Relaxed structures: ScInAlN3

A uniaxial stress strained ScInAlN3 along [001]. Positive strain is tensile. Indices refer to the conventional cell of the ordered crystal (Imm2). The atoms and the rest of the lattice relaxed, so that the only stress is the imposed one.

ScInAlN3 (Imm2), +0.8% uniaxial strain along [001], relaxed in PBEsol (GPAW):
{"group": "Imm2", "cell": {"a": 3.1, "b": 4.454, "c": 9.377}, "sites": [["Al", "2a", 0, 0, 0.6654], ["In", "2a", 0, 0, 0.3334], ["N", "2b", 0, 0.5, 0.0199], ["N", "2b", 0, 0.5, 0.3198], ["N", "2b", 0, 0.5, 0.6598], ["Sc", "2a", 0, 0, 0.0016]]}

ScInAlN3 (Imm2), +1.6% uniaxial strain along [001], relaxed in PBEsol (GPAW):
{"group": "Imm2", "cell": {"a": 3.099, "b": 4.439, "c": 9.451}, "sites": [["Al", "2a", 0, 0, 0.6653], ["In", "2a", 0, 0, 0.3332], ["N", "2b", 0, 0.5, 0.0201], ["N", "2b", 0, 0.5, 0.3195], ["N", "2b", 0, 0.5, 0.6598], ["Sc", "2a", 0, 0, 0.0021]]}

ScInAlN3 (Imm2), +2.4% uniaxial strain along [001], relaxed in PBEsol (GPAW):
{"group": "Imm2", "cell": {"a": 3.099, "b": 4.424, "c": 9.526}, "sites": [["Al", "2a", 0, 0, 0.6652], ["In", "2a", 0, 0, 0.3331], ["N", "2b", 0, 0.5, 0.0202], ["N", "2b", 0, 0.5, 0.3192], ["N", "2b", 0, 0.5, 0.6597], ["Sc", "2a", 0, 0, 0.0026]]}

ScInAlN3 (Imm2), +2.4% uniaxial strain along [001], other dimensions held, relaxed in PBEsol (GPAW):
{"group": "Imm2", "cell": {"a": 3.101, "b": 4.47, "c": 9.526}, "sites": [["Al", "2a", 0, 0, 0.6654], ["In", "2a", 0, 0, 0.333], ["N", "2b", 0, 0.5, 0.0201], ["N", "2b", 0, 0.5, 0.3193], ["N", "2b", 0, 0.5, 0.6597], ["Sc", "2a", 0, 0, 0.0026]]}
